Relaxed structures: Ga5PAs4

In Ga5PAs4, one P atom in 4 was replaced by Si or Sn. All runs used one cell of 40 atoms, in which the atoms and the lattice relaxed.

Si substituting for P in Ga5PAs4 (R3m), 1 in 4, relaxed in PBEsol (VASP):
{"group": "R3m", "cell": {"a": 7.941, "c": 48.817}, "sites": [["As", "3a", 0, 0, 0.2496], ["As", "3a", 0, 0, 0.4486], ["As", "3a", 0, 0, 0.6515], ["As", "3a", 0, 0, 0.8505], ["As", "9b", 0.0003, 0.5002, 0.4494], ["As", "9b", 0.0008, 0.5004, 0.2508], ["As", "9b", 0.167, 0.334, 0.1829], ["As", "9b", 0.1684, 0.3367, 0.9845], ["Ga", "3a", 0, 0, 0.0982], ["Ga", "3a", 0, 0, 0.2996], ["Ga", "3a", 0, 0, 0.4986], ["Ga", "3a", 0, 0, 0.702], ["Ga", "3a", 0, 0, 0.9005], ["Ga", "9b", 0.0018, 0.5009, 0.7018], ["Ga", "9b", 0.0021, 0.5011, 0.4992], ["Ga", "9b", 0.167, 0.3339, 0.6344], ["Ga", "9b", 0.1673, 0.3346, 0.4313], ["Ga", "9b", 0.1673, 0.3347, 0.233], ["P", "9b", 0.0018, 0.5009, 0.0497], ["Si", "3a", 0, 0, 0.0499]]}

Sn substituting for P in Ga5PAs4 (R3m), 1 in 4, spin-polarized, relaxed in PBEsol (VASP):
{"group": "R3m", "cell": {"a": 7.984, "c": 48.999}, "sites": [["As", "3a", 0, 0, 0.2481], ["As", "3a", 0, 0, 0.4487], ["As", "3a", 0, 0, 0.6513], ["As", "3a", 0, 0, 0.8517], ["As", "9b", 0.0017, 0.5009, 0.2507], ["As", "9b", 0.0048, 0.5024, 0.4503], ["As", "9b", 0.1674, 0.3347, 0.1827], ["As", "9b", 0.17, 0.34, 0.9833], ["Ga", "3a", 0, 0, 0.1023], ["Ga", "3a", 0, 0, 0.2976], ["Ga", "3a", 0, 0, 0.4988], ["Ga", "3a", 0, 0, 0.7014], ["Ga", "3a", 0, 0, 0.9014], ["Ga", "9b", 0.0008, 0.5004, 0.3009], ["Ga", "9b", 0.0048, 0.5024, 0.5002], ["Ga", "9b", 0.1667, 0.3334, 0.4319], ["Ga", "9b", 0.1681, 0.3362, 0.2328], ["Ga", "9b", 0.176, 0.3521, 0.0333], ["P", "9b", 0.0001, 0.5001, 0.05], ["Sn", "3a", 0, 0, 0.0505]]}
